Relaxed structures: Ge3Si

In Ge3Si, one Si atom in 8 was replaced by B, Ga or In. All runs used one cell of 32 atoms, in which the atoms and the lattice relaxed.

Ge3Si (Pmn21), relaxed in PBEsol:
{"group": "Pmn2_1", "cell": {"a": 3.947, "b": 6.517, "c": 6.832}, "sites": [["Ge", "2a", 0, 0.1806, 0.6668], ["Ge", "2a", 0, 0.3108, 0.33], ["Ge", "2a", 0, 0.689, 0.3366], ["Si", "2a", 0, 0.8106, 0.6667]]}

B substituting for Si in Ge3Si (Pmn21), 1 in 8, relaxed in PBEsol:
32
Lattice="0 6.4779 6.7664 0 -6.4754 6.764 7.8013 -6.4766 -0.0012" pbc="T T T"
Si 5.871 -5.246 1.14
Ge 1.915 -1.17 1.064
Ge 3.895 -4.452 2.232
Ge 0 -2.055 2.287
Ge 3.877 -2.002 2.256
Ge 0 2.095 2.268
Ge 3.921 -5.304 4.521
Si 0 -1.238 4.517
Si 3.93 -1.231 4.523
Ge 0 1.144 4.51
Ge 6.057 -1.918 5.481
Ge 5.85 -8.534 5.64
Ge 1.907 -4.509 5.64
Ge 5.878 -4.377 5.646
Ge 1.952 -2.057 5.641
Ge 1.923 2.099 5.647
Ge 5.887 -1.168 7.829
Ge 5.894 -7.649 7.928
Si 1.931 -5.245 7.905
Si 5.859 -5.248 7.869
Ge 1.907 -1.172 7.929
Si 1.943 1.229 7.87
Ge 3.906 -4.45 8.997
Ge 3.924 -2.001 9.021
Ge 0 1.971 9.051
Ge 0 -1.924 9.292
Ge 3.88 -5.303 11.286
B 0 -1.212 11.27
Si 3.871 -1.23 11.288
Ge 0 0.904 11.273
Ge 1.745 -1.916 12.246
Ge 5.894 -4.508 12.406

Ga substituting for Si in Ge3Si (Pmn21), 1 in 8, relaxed in PBEsol:
32
Lattice="0 6.542 6.8252 0 -6.5419 6.8251 7.9016 -6.542 -0.0001" pbc="T T T"
Si 5.92 -5.316 1.124
Ge 2.003 -1.183 1.134
Ge 0 2.028 2.229
Ge 3.953 -4.507 2.254
Ge 0 -2.013 2.277
Ge 3.967 -2.042 2.31
Si 0 -1.221 4.544
Ge 3.936 -5.377 4.555
Si 3.964 -1.243 4.566
Ge 0 1.192 4.55
Ge 5.923 -8.56 5.653
Ge 1.963 -4.473 5.7
Ge 5.906 -4.509 5.719
Ge 5.914 -2.06 5.676
Ge 1.979 -2.018 5.653
Ge 1.995 2.033 5.719
Si 1.981 -5.316 7.95
Ge 5.94 -7.727 7.957
Si 5.934 -5.315 7.975
Ge 1.961 -1.185 7.957
Ge 5.899 -1.183 7.959
Si 1.968 1.227 7.975
Ge 3.949 -4.507 9.079
Ge 0 -2.063 9.109
Ge 3.935 -2.042 9.135
Ge 0 2.07 9.087
Ge 3.966 -5.377 11.38
Ga 0 -1.231 11.386
Si 3.938 -1.243 11.391
Ge 0 1.191 11.373
Ge 5.938 -4.473 12.525
Ge 1.988 -2.06 12.502

In substituting for Si in Ge3Si (Pmn21), 1 in 8, relaxed in PBEsol:
32
Lattice="0 6.5713 6.8572 0 -6.573 6.8588 7.9361 -6.5722 0.0008" pbc="T T T"
Si 5.935 -5.346 1.118
Ge 2.037 -1.188 1.164
Ge 0 2.001 2.217
Ge 3.972 -4.533 2.267
Ge 4.001 -2.06 2.337
Ge 0 -1.997 2.277
Ge 3.936 -5.409 4.574
Si 0 -1.217 4.559
Si 3.984 -1.248 4.587
Ge 0 1.208 4.57
Ge 5.943 -8.571 5.665
Ge 1.986 -4.457 5.734
Ge 1.993 -1.999 5.665
Ge 5.914 -4.57 5.758
Ge 5.841 -2.128 5.776
Ge 2.022 2.002 5.757
Ge 5.953 -7.763 7.978
Si 2.001 -5.346 7.976
Si 5.961 -5.347 8.027
Ge 1.983 -1.191 7.977
Ge 5.899 -1.189 8.022
Si 1.975 1.225 8.026
Ge 0 -2.126 9.03
Ge 3.964 -4.534 9.125
Ge 0 2.112 9.113
Ge 3.935 -2.061 9.195
Ge 4 -5.41 11.432
In 0 -1.239 11.443
Si 3.952 -1.249 11.445
Ge 0 1.321 11.426
Ge 5.95 -4.458 12.592
Ge 2.095 -2.129 12.634
